IrPO4 (I41md)

This crystal was built from RuAsO4 (I41md) by replacing Ru by Ir, then replacing As by P.

Method
The geometry is from r2SCAN (our DFT code, 500 eV cutoff) under symmetry constraints. Single-point runs followed with the hybrid HSE06 (VASP). Values from PBEsol (our DFT code) follow a separate relaxation.

Computing times, on virtual CPUs of a shared AMD EPYC server
Method | k-points | One run
r2SCAN (our DFT code) | 7×7×7 | 57 s on 1 CPU
PBEsol (our DFT code) | 7×7×7 | 29 s on 1 CPU
r2SCAN+rVV10 (VASP) | 7×7×7 | not given
rMS-RPBEl (VASP) | 7×7×7 | not given
HSE06 (VASP) | 6×6×6 | not given
One run is the wall time to compute the 12-atom cell from scratch, at fixed geometry with those k-points, plus any analysis of its bands, orbitals and charges, which differs between methods. HSE06 (VASP) takes its exact exchange from every second k-point along each axis.

A machine-learned potential finds that this structure, once disturbed, distorts and gains at least 74 meV per atom. Spin-orbit coupling is left out of the properties listed below, though the crystal holds Ir. The formation energy's elemental references include orthorhombic P.

Structure
data_IrPO4
_symmetry_space_group_name_H-M 'I41md'
_symmetry_Int_Tables_number 109
_cell_length_a 6.275
_cell_length_b 6.275
_cell_length_c 5.764
_cell_angle_alpha 90
_cell_angle_beta 90
_cell_angle_gamma 90
loop_
_atom_site_label
_atom_site_fract_x
_atom_site_fract_y
_atom_site_fract_z
O1 0.3208 0 0.2022
O2 0 0.1794 0.0293
P1 0 0 0.2376
Ir1 0 0 0.7502

P has 6 O at 1.65 to 2.02 Å; Ir has 6 O at 1.96 to 2.05 Å.

Properties
Property | Method and value
Band gap (eV) | r2SCAN gives 1.18, HSE06 gives 2.41, PBEsol gives 0.49
Formation energy (eV/atom) | r2SCAN gives −1.281, PBEsol gives −1.231
Volume per atom (Å³) | r2SCAN gives 9.46, PBEsol gives 9.39
Harmonic-mean electron mass (m_e) | r2SCAN gives 0.554, PBEsol gives 0.597
Harmonic-mean hole mass (m_e) | r2SCAN gives 1.94, PBEsol gives 1.84

In r2SCAN the gap is indirect; the valence edge is mainly Ir d and O p. rMS-RPBEl in the program VASP disagrees on the formation energy, giving −0.886 eV/atom.

Stability
At 0 K, r2SCAN finds it unstable, with imaginary vibration at the zone centre (down to 329i cm⁻¹).